Relaxed structures: GeSi5N8

In GeSi5N8, one Si atom in 10 (site 2 of 2) was replaced by B, Ga or Ce. All runs used one cell of 28 atoms, in which the atoms and the lattice relaxed.

B substituting for Si (site 2 of 2) in GeSi5N8 (I-4), 1 in 10, spin-polarized, relaxed in PBE (VASP):
{"group": "P-4", "cell": {"a": 6.489, "c": 6.518}, "sites": [["B", "1a", 0, 0, 0], ["Ge", "2g", 0, 0.5, 0.2539], ["N", "4h", 0.0319, 0.2036, 0.8558], ["N", "4h", 0.0337, 0.2724, 0.4166], ["N", "4h", 0.226, 0.5316, 0.0882], ["N", "4h", 0.2775, 0.5311, 0.6574], ["Si", "1d", 0.5, 0.5, 0.5], ["Si", "4h", 0.1185, 0.7542, 0.6356], ["Si", "4h", 0.2457, 0.3697, 0.8764]]}

Ga substituting for Si (site 2 of 2) in GeSi5N8 (I-4), 1 in 10, relaxed in PBE (VASP):
{"group": "P-4", "cell": {"a": 6.562, "c": 6.674}, "sites": [["Ga", "1a", 0, 0, 0], ["Ge", "2g", 0, 0.5, 0.2441], ["N", "4h", 0.0333, 0.2717, 0.4073], ["N", "4h", 0.0339, 0.24, 0.8329], ["N", "4h", 0.2301, 0.5388, 0.0856], ["N", "4h", 0.2853, 0.5375, 0.6514], ["Si", "1d", 0.5, 0.5, 0.5], ["Si", "4h", 0.1204, 0.7476, 0.6225], ["Si", "4h", 0.2493, 0.3875, 0.8684]]}

Ce substituting for Si (site 2 of 2) in GeSi5N8 (I-4), 1 in 10, relaxed in PBE (VASP):
{"group": "P-4", "cell": {"a": 6.653, "c": 6.75}, "sites": [["Ce", "1a", 0, 0, 0], ["Ge", "2g", 0, 0.5, 0.2368], ["N", "4h", 0.0326, 0.2665, 0.395], ["N", "4h", 0.0359, 0.2706, 0.8127], ["N", "4h", 0.2322, 0.5495, 0.0825], ["N", "4h", 0.2925, 0.5457, 0.6466], ["Si", "1d", 0.5, 0.5, 0.5], ["Si", "4h", 0.1216, 0.7418, 0.6111], ["Si", "4h", 0.2514, 0.4032, 0.8618]]}
